Crystal record: Li2Ni11CdBi7 (Pm)

The starting structure is that of Li3Ni11As7 (Pm), with As replaced by Bi, and the Li on one of its sites replaced by Cd.

VASP relaxed the atoms and the lattice in PBE, with PBE PAW potentials (Li_sv, Ni_pv, Cd, Bi), a 520 eV cutoff, Gaussian smearing of 0.1 eV and 3×7×3 k-points along the computed cell's own vectors. The spins are collinear and spin–orbit coupling is left out, so no moment has an orbital part. An atom's moment is the part within a sphere round it, so the atoms' moments needn't add up to the cell's.

Computing times, on virtual CPUs of a shared Intel Xeon server
Method | k-points | Work | Runs | Total CPU time
PBE (VASP) | 3×7×3 | 1 cell of 21 atoms, relaxed | 7 | 7.8 h
A total includes any relaxation, mostly from another method's geometry, and further runs for band edges, spin states, other properties or references, whose cells and meshes can differ.

The atoms moved far, or the cell changed much in shape, as it relaxed. So its bonds may not be those of the starting structure. The PBE formation energy is against the pure elements, each relaxed by the same method, and has no fitted corrections. In a test on known compounds, such values lay typically 0.05 eV per atom from measured enthalpies, and over 0.18 in one case of ten.

Property | Method and value
Net spin moment of the 21-atom cell | PBE gives 0.00 μB
Formation energy | PBE gives 0.050 eV/atom
Volume | PBE gives 17.64 Å³ per atom

In PBE the state given has no atom with a moment of 0.1 μB or more, and no gap or one of under 0.1 eV. Its spins started with sizes of 1.5 μB on Ni. The crystal was first relaxed from a start with parallel spins, and two other patterns of signs were then tried at that geometry. Both ended with much the same moments as the first. An order that wasn't tried may lie lower. The relaxation kept the symmetry of the atoms and their starting spins. Any distortions of under 0.02 Å were then averaged out.

As the formation energy is positive, the crystal is unstable against its elements in this method.

The crystal is monoclinic (Pm). Its 21-atom cell in fractional coordinates:
a, b, c = 9.849, 4.087, 10.236 Å; α, β, γ = 90°, 116°, 90°
Li 0.6354 0.5 0.232
Li 0.42 0 0.7686
Ni 0.6883 0 0.7601
Ni 0.1734 0 0.852
Ni 0.1639 0 0.4982
Ni 0.5762 0.5 0.6162
Ni 0.3971 0.5 0.9677
Ni 0.9842 0.5 0.4253
Ni 0.9622 0 0.5766
Ni 0.4249 0 0.5317
Ni 0.5746 0 0.0409
Ni 0.1564 0.5 0.0059
Ni 0.9776 0.5 0.1579
Cd 0.8891 0.5 0.7162
Bi 0.6586 0.5 0.9226
Bi 0.193 0.5 0.6931
Bi 0.2584 0.5 0.378
Bi 0.9733 0 0.9827
Bi 0.663 0 0.4823
Bi 0.3664 0 0.1343
Bi 0.8639 0 0.2578

Spin moments in μB, in the same order of atoms:
PBE: 0.00 0.00 0.00 0.00 0.00 0.00 0.00 0.00 0.00 0.00 0.00 0.00 0.00 0.00 0.00 0.00 0.00 0.00 0.00 0.00 0.00